Relaxed structures: SrMgGe3

Films of SrMgGe3 with (001) faces were cut to different thicknesses. Each has the bulk's composition, and bare surfaces. Indices refer to the conventional cell of the ordered crystal (Cmcm). The in-plane lattice was held at the bulk's, and all atoms relaxed.

SrMgGe3 (Cmcm), relaxed in PBEsol:
{"group": "Cmcm", "cell": {"a": 4.298, "b": 26.407, "c": 4.038}, "sites": [["Ge", "4c", 0, 0.3069, 0.25], ["Ge", "4c", 0, 0.3667, 0.75], ["Ge", "4c", 0, 0.4727, 0.75], ["Mg", "4c", 0, 0.2041, 0.25], ["Sr", "4c", 0, 0.0797, 0.75]]}

The (001) surface of SrMgGe3 (Cmcm), 4.0 Å film, relaxed in PBEsol:
10
Lattice="13.377 -0.0001 0 -0.6906 4.2426 0 0 0 15.0191" pbc="T T F"
Ge 10.096 1.643 6.326
Sr 1.912 0.311 6.408
Ge 12.516 2.037 6.372
Ge 4.091 2.843 6.704
Mg 7.258 3.359 7.136
Mg 5.428 0.884 7.883
Ge 8.595 1.399 8.315
Ge 0.17 2.205 8.647
Sr 10.775 3.931 8.611
Ge 2.591 2.599 8.693

The (001) surface of SrMgGe3 (Cmcm), 6.1 Å film, relaxed in PBEsol:
15
Lattice="13.377 -0.0001 0 -0.6906 4.2426 0 0 0 17.0382" pbc="T T F"
Ge 9.791 1.594 6.248
Sr 1.965 0.32 6.337
Ge 12.45 2.026 6.308
Ge 4.255 2.87 6.366
Mg 7.321 3.369 6.892
Mg 5.374 0.875 8.519
Ge 8.496 1.383 8.519
Ge 0.276 2.222 8.519
Ge 3.01 2.667 8.519
Sr 10.722 3.923 8.519
Mg 7.321 3.369 10.146
Sr 1.965 0.32 10.701
Ge 12.45 2.026 10.731
Ge 4.255 2.87 10.672
Ge 9.791 1.594 10.791

The (001) surface of SrMgGe3 (Cmcm), 8.1 Å film, relaxed in PBEsol:
20
Lattice="13.377 -0.0001 0 -0.6906 4.2426 0 0 0 19.0572" pbc="T T F"
Ge 9.592 1.561 6.247
Sr 1.945 0.317 6.347
Ge 12.293 2.001 6.255
Ge 4.273 2.873 6.435
Mg 7.224 3.353 6.897
Mg 5.303 0.863 8.374
Ge 0.203 2.211 8.393
Sr 10.667 3.914 8.436
Ge 8.363 1.361 8.459
Ge 2.902 2.65 8.501
Sr 2.019 0.329 10.621
Ge 9.784 1.593 10.556
Ge 4.323 2.881 10.599
Ge 12.483 2.032 10.664
Mg 7.384 3.379 10.684
Mg 5.463 0.889 12.16
Ge 8.414 1.37 12.623
Sr 10.741 3.926 12.71
Ge 0.393 2.241 12.802
Ge 3.095 2.681 12.81
